Relaxed structures: CuIn2SnBi

In CuIn2SnBi, every Cu atom was replaced by Co, Ni or Pd. Each began in the structure of CuIn2SnBi, and the atoms and the lattice relaxed within its symmetry.

CuIn2SnBi (P3m1), relaxed in SG4 (VASP):
{"group": "P3m1", "cell": {"a": 4.277, "c": 7.846}, "sites": [["Bi", "1c", "2/3", "1/3", 0.9421], ["Cu", "1b", "1/3", "2/3", 0.7717], ["In", "1a", 0, 0, 0.652], ["In", "1b", "1/3", "2/3", 0.423], ["Sn", "1a", 0, 0, 0.2112]]}

CuIn2SnBi (P3m1), relaxed in HSE06 (our DFT code):
{"group": "P3m1", "cell": {"a": 4.43, "c": 7.606}, "sites": [["Bi", "1c", "2/3", "1/3", 0.9405], ["Cu", "1b", "1/3", "2/3", 0.7741], ["In", "1a", 0, 0, 0.6545], ["In", "1b", "1/3", "2/3", 0.4156], ["Sn", "1a", 0, 0, 0.2153]]}

CuIn2SnBi (P3m1), relaxed in optB88-vdW (CP2K):
{"group": "P3m1", "cell": {"a": 4.429, "c": 8.128}, "sites": [["Bi", "1c", "2/3", "1/3", 0.9409], ["Cu", "1b", "1/3", "2/3", 0.77], ["In", "1a", 0, 0, 0.653], ["In", "1b", "1/3", "2/3", 0.4239], ["Sn", "1a", 0, 0, 0.2122]]}

CoIn2SnBi (P3m1), relaxed in PBEsol (our DFT code):
{"group": "P3m1", "cell": {"a": 4.149, "c": 8.041}, "sites": [["Bi", "1c", "2/3", "1/3", 0.9223], ["Co", "1b", "1/3", "2/3", 0.771], ["In", "1a", 0, 0, 0.654], ["In", "1b", "1/3", "2/3", 0.4386], ["Sn", "1a", 0, 0, 0.2142]]}

CoIn2SnBi (P3m1), relaxed in HSE06 (our DFT code):
{"group": "P3m1", "cell": {"a": 4.179, "c": 8.055}, "sites": [["Bi", "1c", "2/3", "1/3", 0.9229], ["Co", "1b", "1/3", "2/3", 0.7701], ["In", "1a", 0, 0, 0.6564], ["In", "1b", "1/3", "2/3", 0.4399], ["Sn", "1a", 0, 0, 0.2107]]}

NiIn2SnBi (P3m1), relaxed in PBEsol (our DFT code):
{"group": "P3m1", "cell": {"a": 4.219, "c": 7.825}, "sites": [["Bi", "1c", "2/3", "1/3", 0.9307], ["In", "1a", 0, 0, 0.6562], ["In", "1b", "1/3", "2/3", 0.431], ["Ni", "1b", "1/3", "2/3", 0.7682], ["Sn", "1a", 0, 0, 0.2139]]}

NiIn2SnBi (P3m1), relaxed in HSE06 (our DFT code):
{"group": "P3m1", "cell": {"a": 4.211, "c": 8.032}, "sites": [["Bi", "1c", "2/3", "1/3", 0.9285], ["In", "1a", 0, 0, 0.661], ["In", "1b", "1/3", "2/3", 0.4345], ["Ni", "1b", "1/3", "2/3", 0.7666], ["Sn", "1a", 0, 0, 0.2093]]}

PdIn2SnBi (P3m1), relaxed in PBEsol (our DFT code):
{"group": "P3m1", "cell": {"a": 4.359, "c": 7.743}, "sites": [["Bi", "1c", "2/3", "1/3", 0.9464], ["In", "1a", 0, 0, 0.647], ["In", "1b", "1/3", "2/3", 0.4181], ["Pd", "1b", "1/3", "2/3", 0.7718], ["Sn", "1a", 0, 0, 0.2166]]}

PdIn2SnBi (P3m1), relaxed in SG4 (VASP):
{"group": "P3m1", "cell": {"a": 4.354, "c": 7.71}, "sites": [["Bi", "1c", "2/3", "1/3", 0.9472], ["In", "1a", 0, 0, 0.6467], ["In", "1b", "1/3", "2/3", 0.4178], ["Pd", "1b", "1/3", "2/3", 0.7734], ["Sn", "1a", 0, 0, 0.2148]]}

PdIn2SnBi (P3m1), relaxed in HSE06 (our DFT code):
{"group": "P3m1", "cell": {"a": 4.493, "c": 7.499}, "sites": [["Bi", "1c", "2/3", "1/3", 0.9426], ["In", "1a", 0, 0, 0.6557], ["In", "1b", "1/3", "2/3", 0.4116], ["Pd", "1b", "1/3", "2/3", 0.7742], ["Sn", "1a", 0, 0, 0.2159]]}

PdIn2SnBi (P3m1), relaxed in optB88-vdW (CP2K):
{"group": "P3m1", "cell": {"a": 4.461, "c": 8.11}, "sites": [["Bi", "1c", "2/3", "1/3", 0.9478], ["In", "1a", 0, 0, 0.65], ["In", "1b", "1/3", "2/3", 0.4202], ["Pd", "1b", "1/3", "2/3", 0.7659], ["Sn", "1a", 0, 0, 0.2161]]}

PdIn2SnBi (P3m1), held on the lattice of CuIn2SnBi, relaxed in r2SCAN (our DFT code):
{"group": "P3m1", "cell": {"a": 4.36, "c": 7.801}, "sites": [["Bi", "1c", "2/3", "1/3", 0.9485], ["In", "1a", 0, 0, 0.646], ["In", "1b", "1/3", "2/3", 0.4173], ["Pd", "1b", "1/3", "2/3", 0.7695], ["Sn", "1a", 0, 0, 0.2187]]}

PdIn2SnBi (P3m1), held on the lattice of CuIn2SnBi, relaxed in PBEsol (our DFT code):
{"group": "P3m1", "cell": {"a": 4.29, "c": 7.851}, "sites": [["Bi", "1c", "2/3", "1/3", 0.9499], ["In", "1a", 0, 0, 0.6441], ["In", "1b", "1/3", "2/3", 0.4195], ["Pd", "1b", "1/3", "2/3", 0.7714], ["Sn", "1a", 0, 0, 0.2151]]}

PdIn2SnBi (P3m1), held on the lattice of CuIn2SnBi, relaxed in HSE06 (our DFT code) (doubtful: a control may not isolate what it is meant to, or may not be quite as described):
{"group": "P3m1", "cell": {"a": 4.388, "c": 7.75}, "sites": [["Bi", "1c", "2/3", "1/3", 0.9454], ["In", "1a", 0, 0, 0.6498], ["In", "1b", "1/3", "2/3", 0.4174], ["Pd", "1b", "1/3", "2/3", 0.7722], ["Sn", "1a", 0, 0, 0.2152]]}
